Relaxed structures: CdZn2S2Se

A uniaxial stress strained CdZn2S2Se along [100]. Positive strain is tensile. Indices refer to the conventional cell of the ordered crystal (I-4m2). The atoms and the rest of the lattice relaxed, so that the only stress is the imposed one.

CdZn2S2Se (I-4m2), relaxed in optB88-vdW (CP2K):
{"group": "I-4m2", "cell": {"a": 4.028, "c": 17.252}, "sites": [["Cd", "2a", 0, 0, 0], ["S", "4f", 0, 0.5, 0.5915], ["Se", "2c", 0, 0.5, 0.25], ["Zn", "4e", 0, 0, 0.3338]]}

CdZn2S2Se (I-4m2), -1% uniaxial strain along [100], relaxed in PBEsol (VASP):
{"group": "Imm2", "cell": {"a": 3.912, "b": 3.951, "c": 17.057}, "sites": [["Cd", "2a", 0, 0, 0.0004], ["S", "2b", 0, 0.5, 0.0914], ["S", "2b", 0, 0.5, 0.408], ["Se", "2b", 0, 0.5, 0.7497], ["Zn", "2a", 0, 0, 0.3341], ["Zn", "2a", 0, 0, 0.6665]]}

CdZn2S2Se (I-4m2), -1% uniaxial strain along [100], relaxed in optB88-vdW (CP2K):
{"group": "Imm2", "cell": {"a": 3.989, "b": 4.027, "c": 17.362}, "sites": [["Cd", "2b", 0, 0.5, 0.0004], ["S", "2a", 0, 0, 0.0913], ["S", "2a", 0, 0, 0.4082], ["Se", "2a", 0, 0, 0.7497], ["Zn", "2b", 0, 0.5, 0.334], ["Zn", "2b", 0, 0.5, 0.6665]]}

CdZn2S2Se (I-4m2), +1% uniaxial strain along [100], relaxed in PBEsol (VASP):
{"group": "Imm2", "cell": {"a": 3.952, "b": 3.991, "c": 16.836}, "sites": [["Cd", "2a", 0, 0, 0.0004], ["S", "2b", 0, 0.5, 0.0914], ["S", "2b", 0, 0.5, 0.408], ["Se", "2b", 0, 0.5, 0.7497], ["Zn", "2a", 0, 0, 0.3342], ["Zn", "2a", 0, 0, 0.6664]]}

CdZn2S2Se (I-4m2), +1% uniaxial strain along [100], relaxed in optB88-vdW (CP2K):
{"group": "Imm2", "cell": {"a": 4.029, "b": 4.069, "c": 17.139}, "sites": [["Cd", "2a", 0, 0, 0.0004], ["S", "2b", 0, 0.5, 0.0912], ["S", "2b", 0, 0.5, 0.4082], ["Se", "2b", 0, 0.5, 0.7497], ["Zn", "2a", 0, 0, 0.3341], ["Zn", "2a", 0, 0, 0.6664]]}

CdZn2S2Se (I-4m2), +2% uniaxial strain along [100], relaxed in PBEsol (VASP):
{"group": "Imm2", "cell": {"a": 3.953, "b": 4.03, "c": 16.723}, "sites": [["Cd", "2b", 0, 0.5, 0.0007], ["S", "2a", 0, 0, 0.0911], ["S", "2a", 0, 0, 0.4076], ["Se", "2a", 0, 0, 0.7494], ["Zn", "2b", 0, 0.5, 0.3344], ["Zn", "2b", 0, 0.5, 0.6667]]}

CdZn2S2Se (I-4m2), +2% uniaxial strain along [100], relaxed in optB88-vdW (CP2K):
{"group": "Imm2", "cell": {"a": 4.03, "b": 4.11, "c": 17.022}, "sites": [["Cd", "2a", 0, 0, 0.0007], ["S", "2b", 0, 0.5, 0.091], ["S", "2b", 0, 0.5, 0.4079], ["Se", "2b", 0, 0.5, 0.7494], ["Zn", "2a", 0, 0, 0.3344], ["Zn", "2a", 0, 0, 0.6667]]}

CdZn2S2Se (I-4m2), +2% uniaxial strain along [100], other dimensions held, relaxed in PBEsol (VASP):
{"group": "Imm2", "cell": {"a": 3.951, "b": 4.03, "c": 16.948}, "sites": [["Cd", "2b", 0, 0.5, 0.0007], ["S", "2a", 0, 0, 0.0911], ["S", "2a", 0, 0, 0.4078], ["Se", "2a", 0, 0, 0.7494], ["Zn", "2b", 0, 0.5, 0.3344], ["Zn", "2b", 0, 0.5, 0.6667]]}

CdZn2S2Se (I-4m2), +2% uniaxial strain along [100], other dimensions held, relaxed in optB88-vdW (CP2K):
{"group": "Imm2", "cell": {"a": 4.029, "b": 4.11, "c": 17.248}, "sites": [["Cd", "2a", 0, 0, 0.0007], ["S", "2b", 0, 0.5, 0.0909], ["S", "2b", 0, 0.5, 0.408], ["Se", "2b", 0, 0.5, 0.7494], ["Zn", "2a", 0, 0, 0.3342], ["Zn", "2a", 0, 0, 0.6667]]}
